Relaxed structures: SbPO5

In SbPO5, a fraction x of the P atoms was replaced by As. Every composition used one cell of 14 atoms with 2 of these sites, and the atoms and the lattice relaxed.

SbPO5 (C2/c), relaxed in PBE (GPAW):
{"group": "C2/c", "cell": {"a": 6.887, "b": 8.207, "c": 7.124, "beta": 116.12}, "sites": [["O", "4e", 0, 0.0916, 0.25], ["O", "8f", 0.092, 0.2228, 0.6271], ["O", "8f", 0.1837, 0.4419, 0.9044], ["P", "4e", 0, 0.331, 0.75], ["Sb", "4a", 0, 0, 0]]}
